Relaxed structures: Sn3Ge3Si

One point defect at a time was put into Sn3Ge3Si: Si vacancy (next to 1 Ge, 1 Si and 2 Sn); Sn vacancy (site 4 of 6); Sn vacancy (site 5 of 6). The perfect cell has 42 atoms. Its lattice was held, and the atoms relaxed.

A neutral Sn vacancy (site 4 of 6) in Sn3Ge3Si (Cm), 42-atom cell, relaxed in r2SCAN:
41
Lattice="7.0549 6.3899 -0.0145 -7.0549 6.3899 0.0145 -1.3087 0 12.755" pbc="T T T"
Si -2.659 4.32 0.224
Si 4.483 6.39 0.223
Si -2.659 8.459 0.224
Sn 3.927 4.238 1.589
Sn 3.927 8.542 1.589
Sn -2.801 6.39 1.893
Sn 1.2 4.288 2.387
Sn -5.671 6.39 2.432
Sn 1.2 8.492 2.387
Ge 0.264 6.39 3.722
Ge 0.706 2.135 3.838
Ge 0.706 10.645 3.838
Sn -1.911 2.357 4.142
Sn -1.911 10.423 4.142
Sn -2.637 4.799 5.613
Sn 4.272 6.39 5.552
Sn -2.637 7.981 5.613
Ge 1.586 6.39 5.934
Ge -5.266 4.29 6.071
Ge -5.266 8.49 6.071
Ge 1.193 4.269 7.282
Ge -5.948 6.39 7.291
Ge 1.193 8.511 7.282
Ge 5.728 6.39 7.817
Ge -1.24 4.292 7.858
Ge -1.24 8.488 7.858
Ge -1.821 2.134 9.086
Ge -1.821 10.646 9.086
Ge -1.738 6.39 9.18
Sn -4.453 6.39 9.546
Sn 2.588 4.264 9.585
Sn 2.588 8.516 9.585
Si -5.16 4.283 10.931
Si -5.16 8.497 10.931
Si 1.907 6.39 10.968
Ge -0.519 2.126 11.212
Ge -0.519 10.654 11.212
Ge -0.517 6.39 11.333
Sn -1.372 4.217 12.602
Sn -8.326 6.39 12.621
Sn -1.372 8.563 12.602

A neutral Sn vacancy (site 4 of 6) in Sn3Ge3Si (Cm), 42-atom cell, relaxed in PBEsol:
41
Lattice="7.034 6.3756 -0.0161 -7.034 6.3756 0.0161 -1.3078 0 12.7306" pbc="T T T"
Si 4.44 6.376 0.212
Si -2.689 4.328 0.266
Si -2.689 8.424 0.266
Sn 3.868 4.24 1.589
Sn 3.868 8.511 1.589
Sn -2.798 6.376 1.981
Sn 1.144 4.362 2.442
Sn -5.672 6.376 2.378
Sn 1.144 8.389 2.442
Ge 0.722 2.134 3.809
Ge 0.722 10.617 3.809
Ge 0.046 6.376 3.88
Sn -1.896 2.316 4.115
Sn -1.896 10.435 4.115
Sn -2.56 4.802 5.505
Sn -2.56 7.949 5.505
Sn 4.286 6.376 5.564
Ge 1.621 6.376 5.917
Ge -5.204 4.283 6.035
Ge -5.204 8.468 6.035
Ge 1.234 4.258 7.262
Ge -5.88 6.376 7.263
Ge 1.234 8.493 7.262
Ge -1.213 4.281 7.795
Ge 5.751 6.376 7.8
Ge -1.213 8.47 7.795
Ge -1.805 2.139 9.053
Ge -1.721 6.376 9.126
Ge -1.805 10.612 9.053
Sn -4.423 6.376 9.528
Sn 2.591 4.245 9.577
Sn 2.591 8.506 9.577
Si -5.145 4.279 10.928
Si 1.875 6.376 10.936
Si -5.145 8.473 10.928
Ge -0.525 2.138 11.193
Ge -0.525 10.613 11.193
Ge -0.545 6.376 11.307
Sn 5.729 6.376 12.541
Sn -1.397 4.214 12.613
Sn -1.397 8.537 12.613

A neutral Sn vacancy (site 5 of 6) in Sn3Ge3Si (Cm), 42-atom cell, relaxed in r2SCAN:
41
Lattice="7.0549 6.3899 -0.0145 -7.0549 6.3899 0.0145 -1.3087 0 12.755" pbc="T T T"
Si -2.631 4.229 0.218
Si 4.357 6.39 0.181
Si -2.631 8.551 0.218
Sn -3.081 6.39 1.593
Sn 3.911 4.287 1.673
Sn 3.911 8.493 1.673
Sn 1.157 4.247 2.388
Sn -5.772 6.39 2.397
Sn 1.157 8.533 2.388
Ge 0.634 2.087 3.86
Ge 0.736 6.39 3.885
Ge 0.634 10.693 3.86
Sn -1.89 6.39 4.15
Sn -1.962 1.55 4.276
Sn -1.962 11.23 4.276
Sn -2.673 4.054 5.646
Sn -2.673 8.726 5.646
Ge 2.003 6.39 6.019
Ge -5.295 4.257 6.081
Ge -5.295 8.523 6.081
Ge 1.207 4.291 7.252
Ge -5.898 6.39 7.329
Ge 1.207 8.489 7.252
Ge 5.707 6.39 7.586
Ge -1.229 4.242 7.872
Ge -1.229 8.538 7.872
Ge -1.772 2.077 9.058
Ge -1.807 6.39 9.087
Ge -1.772 10.702 9.058
Sn 2.609 4.252 9.538
Sn 2.609 8.528 9.538
Sn -4.461 6.39 9.61
Si -5.173 4.244 10.949
Si 1.89 6.39 10.885
Si -5.173 8.535 10.949
Ge -0.537 2.096 11.228
Ge -0.527 6.39 11.222
Ge -0.537 10.684 11.228
Sn -1.359 4.244 12.558
Sn 5.669 6.39 12.607
Sn -1.359 8.536 12.558

A neutral Sn vacancy (site 5 of 6) in Sn3Ge3Si (Cm), 42-atom cell, relaxed in PBEsol:
41
Lattice="7.034 6.3756 -0.0161 -7.034 6.3756 0.0161 -1.3078 0 12.7306" pbc="T T T"
Si -2.628 4.214 0.226
Si 4.334 6.376 0.203
Si -2.628 8.537 0.226
Sn -3.084 6.376 1.592
Sn 3.908 4.274 1.703
Sn 3.908 8.477 1.703
Sn 1.142 4.239 2.381
Sn -5.777 6.376 2.41
Sn 1.142 8.512 2.381
Ge 0.595 2.09 3.865
Ge 0.762 6.376 3.899
Ge 0.595 10.662 3.865
Sn -1.865 6.376 4.128
Sn -2 1.532 4.343
Sn -2 11.219 4.343
Sn -2.671 4.07 5.636
Sn -2.671 8.681 5.636
Ge 2.144 6.376 5.984
Ge -5.29 4.251 6.079
Ge -5.29 8.5 6.079
Ge 1.228 4.303 7.216
Ge 1.228 8.448 7.216
Ge -5.905 6.376 7.327
Ge 5.636 6.376 7.465
Ge -1.208 4.238 7.848
Ge -1.208 8.513 7.848
Ge -1.762 2.062 9.005
Ge -1.762 10.689 9.005
Ge -1.804 6.376 9.063
Sn 2.61 4.239 9.512
Sn 2.61 8.513 9.512
Sn -4.45 6.376 9.596
Si -5.161 4.231 10.931
Si 1.897 6.376 10.864
Si -5.161 8.52 10.931
Ge -0.546 2.083 11.188
Ge -0.517 6.376 11.195
Ge -0.546 10.668 11.188
Sn -1.36 4.23 12.523
Sn -1.36 8.521 12.523
Sn 5.641 6.376 12.59
